Trigonal GdInSe2 from first principles

This crystal was modelled from GdTlSe2 (R-3m) by replacing Tl by In.

Structure relaxed by PBEsol in the program VASP. Relaxed separately: the hybrid HSE06 (VASP), the machine-learned potential MACE-MPA-0 and r2SCAN (VASP).

Computing times, on virtual CPUs of a shared Intel Xeon server
Method | k-points | One run
PBEsol (VASP) | 8×8×8 | 4.1 min on 6 CPUs
r2SCAN (VASP) | 8×8×8 | 4.1 min on 8 CPUs
B3PW91 (VASP) | 5×5×5 | 21 min on 16 CPUs
HSE06 (VASP) | 4×4×4 | 13 min on 16 CPUs
MACE-MPA-0 | n/a | under 1 s on 1 CPU
One run is the wall time to compute the 4-atom cell from scratch, at fixed geometry with those k-points, plus any analysis of its bands, orbitals and charges, which differs between methods. Semilocal runs correct the energies, forces and stresses of HSE06 (VASP) for a coarse k-mesh, and a single run's time leaves them out.

PBEsol: Without U the 4f levels lie too near the Fermi level. HSE06: An open 4f shell can settle in one of several states. r2SCAN: Without U the 4f levels lie too near the Fermi level. The HSE06 k-mesh is coarse, which can put its gap about 0.1 eV off. The spins were started parallel, and another order may lie lower.

The crystal is trigonal (R-3m). Its primitive cell in POSCAR format:
GdInSe2
1.0
2.0519 3.5541 0
-2.0519 3.5541 0
0 -2.3694 7.5839
Se Gd In
2 1 1
Direct
0.2381 0.2381 0.7143
0.7619 0.7619 0.2857
0.5 0.5 0.5
0 0 0

Gd has 6 Se at 2.87 Å; In has 6 Se at 3.21 Å.

At 0 K, MACE-MPA-0 finds no imaginary vibration in a supercell of 16 atoms.

Property | PBEsol | HSE06 | MACE-MPA-0 | r2SCAN
Band gap (eV) | 0.00 | 1.07 | n/a | 0.72
Formation energy (eV/atom) | −1.283 | −1.441 | −1.318 | −1.473
Spin moment per atom (μB) | 1.75 | 1.75 | n/a | 1.75
Volume per atom (Å³) | 27.65 | 29.28 | 29.84 | 29.16
Bulk modulus (GPa) | 41 | n/a | 31 | n/a
Harmonic-mean electron mass (m_e) | n/a | n/a | n/a | 0.609
Harmonic-mean hole mass (m_e) | n/a | n/a | n/a | 0.21
Shear modulus (GPa) | 24 | n/a | 20 | n/a
Debye temperature from elasticity (K) | 210 | n/a | 196 | n/a

It has no band gap in PBEsol.